Computed properties of TaRuN2 (Pmm2)

TaRuN2 was modelled from TaMoN2 (Pmm2; itself made from TaN by substitution) by replacing Mo by Ru.

Our DFT code relaxed the cell in r2SCAN, with our DFT code's soft PAW datasets, plane waves to 500 eV, Gaussian smearing of 0.1 eV. A copy was also relaxed with the hybrid HSE06 (our DFT code).

Computing times, on virtual CPUs of a shared AMD EPYC server
Method | k-points | One run
r2SCAN (our DFT code) | 14×14×8 | 81 s on 1 CPU
r2SCAN (VASP) | 14×14×8 | not given
r2SCAN+SOC (our DFT code) | 14×14×8 | 2.9 min on 1 CPU
HSE06 (our DFT code) | 11×11×7 | 40 s on 4 CPUs
HISS+SOC (our DFT code) | 11×11×7 | 2.8 min on 8 CPUs
PBEsol+DMFT (w2dynamics) | 18×18×10 | not given
One run is the wall time to compute the 4-atom cell from scratch, at fixed geometry with those k-points, plus any analysis of its bands, orbitals and charges, which differs between methods. DMFT's k-points and times are for primitive cells, which can have fewer atoms, and one run covers its bands and all the iterations of its loop.

A machine-learned potential finds that this structure, once disturbed, distorts and gains at least 76 meV per atom. The plasma energy is the unscreened one, from the bands' slopes on the Fermi surface, which was sampled on a fine grid of its own, and not on the k-mesh. It is not the plasmon's energy, which is shifted by transitions between bands. Among metals that have been measured, Drude fits to optical data mostly come within 10% of such values for simple and noble metals. They are up to about 40% lower for transition metals and their compounds, and lower still for strongly correlated ones. The mean over directions is a root mean square. Spin-orbit coupling can matter with Ta: in tests on metals with 5d elements, it lowered the plasma energy by 5% typically and 17% at most. The product ρλ of resistivity and mean free path follows from the Fermi surface alone, which was sampled on a fine grid of its own, and not on the k-mesh. It assumes one mean free path λ for all electrons, and gives neither ρ nor λ by itself. The smaller it is, the less resistivity a thin film's or wire's surfaces add. As a guide to real films it is rough: among metals that have been measured, fits to resistivity against thickness match it for some, and are larger for most, at times tenfold. The mean over directions is a harmonic one. Spin-orbit coupling can matter with Ta: in tests on W and Pt, it raised ρλ by 10 to 25%. HSE06 tends to make a metal's bands too wide and its moments too large, so a GGA is often nearer to measurement.

The crystal is orthorhombic (Pmm2). Its primitive cell in extended XYZ format, in Å:
4
Lattice="2.8303 0 0 0 2.8971 0 0 0 5.4049" pbc="T T T"
N 0 0 3.637
N 0 1.449 0.606
Ru 1.415 1.449 3.045
Ta 1.415 0 5.324

Formation energy (eV/atom): r2SCAN gives −0.406, HSE06 gives −0.324
Volume per atom (Å³): r2SCAN gives 11.08, HSE06 gives 11.11
Drude plasma energy (mean over directions), in eV: r2SCAN gives 4.38
Resistivity times mean free path, ρλ (mean over directions), in 10⁻¹⁶ Ω m²: r2SCAN gives 13.9

It has no band gap in r2SCAN, and the states at the Fermi level are mainly Ru d. It has none in HSE06 or HISS+SOC either. Dynamical mean-field theory (PBEsol+DMFT in w2dynamics; U = 4.8 eV and J = 0.62 eV on Ru d; a static U of 6 eV on N p) describes the paramagnet at 600 K. Such results depend on U and J, and some true Mott insulators stay metals. The paramagnet is a Fermi liquid. It has a mass enhancement of 1.2 and no large unscreened d moment.

At 0 K, PBEsol in our DFT code finds it unstable against strain.